Relaxed structures: Zr2CN

In Zr2CN, one Zr atom in 16 (next to 2 C and 4 N) was replaced by Sc or Hf. All runs used one cell of 32 atoms, in which the atoms and the lattice relaxed.

Sc substituting for Zr (next to 2 C and 4 N) in Zr2CN (P4/mmm), 1 in 16, relaxed in PBEsol (Quantum ESPRESSO):
{"group": "I4/mmm", "cell": {"a": 9.217, "c": 9.204}, "sites": [["C", "4d", 0, 0.5, 0.25], ["C", "4e", 0, 0, 0.2495], ["C", "8f", 0.25, 0.25, 0.25], ["N", "8i", 0, 0.2504, 0], ["N", "8j", 0, 0.2498, 0.5], ["Sc", "2b", 0, 0, 0.5], ["Zr", "2a", 0, 0, 0], ["Zr", "4c", 0, 0.5, 0], ["Zr", "8h", 0.2498, 0.2498, 0.5], ["Zr", "16n", 0, 0.2495, 0.2508]]}

Hf substituting for Zr (next to 2 C and 4 N) in Zr2CN (P4/mmm), 1 in 16, relaxed in PBEsol (Quantum ESPRESSO):
{"group": "I4/mmm", "cell": {"a": 9.218, "c": 9.204}, "sites": [["C", "4d", 0, 0.5, 0.25], ["C", "4e", 0, 0, 0.2518], ["C", "8f", 0.25, 0.25, 0.25], ["Hf", "2b", 0, 0, 0.5], ["N", "8i", 0, 0.25, 0], ["N", "8j", 0, 0.2474, 0.5], ["Zr", "2a", 0, 0, 0], ["Zr", "4c", 0, 0.5, 0], ["Zr", "8h", 0.2496, 0.2496, 0], ["Zr", "16n", 0, 0.25, 0.25]]}
